Relaxed structures: Ba2Ca4P2SbAs

In Ba2Ca4P2SbAs, every Ca atom was replaced by Mg or Cd. Each began in the structure of Ba2Ca4P2SbAs, and the atoms and the lattice relaxed within its symmetry.

Ba2Mg4P2SbAs (I4mm), unstable to distortion according to a learned potential, relaxed in PBEsol (our DFT code):
{"group": "I4mm", "cell": {"a": 6.444, "c": 14.273}, "sites": [["As", "2a", 0, 0, 0.0922], ["Ba", "4b", 0, 0.5, 0.0011], ["Mg", "8c", 0.2446, 0.2446, 0.21], ["P", "4b", 0, 0.5, 0.2857], ["Sb", "2a", 0, 0, 0.5823]]}

Ba2Mg4P2SbAs (I4mm), unstable to distortion according to a learned potential, relaxed in LDA (VASP):
{"group": "I4mm", "cell": {"a": 6.388, "c": 14.128}, "sites": [["As", "2a", 0, 0, 0.0921], ["Ba", "4b", 0, 0.5, 0.0014], ["Mg", "8c", 0.2444, 0.2444, 0.21], ["P", "4b", 0, 0.5, 0.2856], ["Sb", "2a", 0, 0, 0.5821]]}

Ba2Cd4P2SbAs (I4mm), unstable to distortion according to a learned potential, relaxed in PBEsol (our DFT code):
{"group": "I4mm", "cell": {"a": 6.399, "c": 14.671}, "sites": [["As", "2a", 0, 0, 0.081], ["Ba", "4b", 0, 0.5, 0.005], ["Cd", "8c", 0.2449, 0.2449, 0.2078], ["P", "4b", 0, 0.5, 0.2941], ["Sb", "2a", 0, 0, 0.5774]]}

Ba2Cd4P2SbAs (I4mm), unstable to distortion according to a learned potential, relaxed in LDA (VASP):
{"group": "I4mm", "cell": {"a": 6.337, "c": 14.534}, "sites": [["As", "2a", 0, 0, 0.0803], ["Ba", "4b", 0, 0.5, 0.0056], ["Cd", "8c", 0.2447, 0.2447, 0.2074], ["P", "4b", 0, 0.5, 0.2948], ["Sb", "2a", 0, 0, 0.5773]]}

Ba2Cd4P2SbAs (I4mm), held on the lattice of Ba2Ca4P2SbAs, relaxed in r2SCAN (our DFT code):
{"group": "I4mm", "cell": {"a": 7.261, "c": 14.214}, "sites": [["As", "2a", 0, 0, 0.0968], ["Ba", "4b", 0, 0.5, 0.011], ["Cd", "8c", 0.2428, 0.2428, 0.209], ["P", "4b", 0, 0.5, 0.2748], ["Sb", "2a", 0, 0, 0.5837]]}

Ba2Cd4P2SbAs (I4mm), held on the lattice of Ba2Ca4P2SbAs, relaxed in PBEsol (our DFT code):
{"group": "I4mm", "cell": {"a": 7.21, "c": 13.878}, "sites": [["As", "2a", 0, 0, 0.0958], ["Ba", "4b", 0, 0.5, 0.0134], ["Cd", "8c", 0.2428, 0.2428, 0.2085], ["P", "4b", 0, 0.5, 0.2737], ["Sb", "2a", 0, 0, 0.5839]]}

Ba2Cd4P2SbAs (I4mm), held on the lattice of Ba2Ca4P2SbAs, relaxed in LDA (VASP):
{"group": "I4mm", "cell": {"a": 7.123, "c": 13.747}, "sites": [["As", "2a", 0, 0, 0.0945], ["Ba", "4b", 0, 0.5, 0.0139], ["Cd", "8c", 0.243, 0.243, 0.208], ["P", "4b", 0, 0.5, 0.2751], ["Sb", "2a", 0, 0, 0.5836]]}
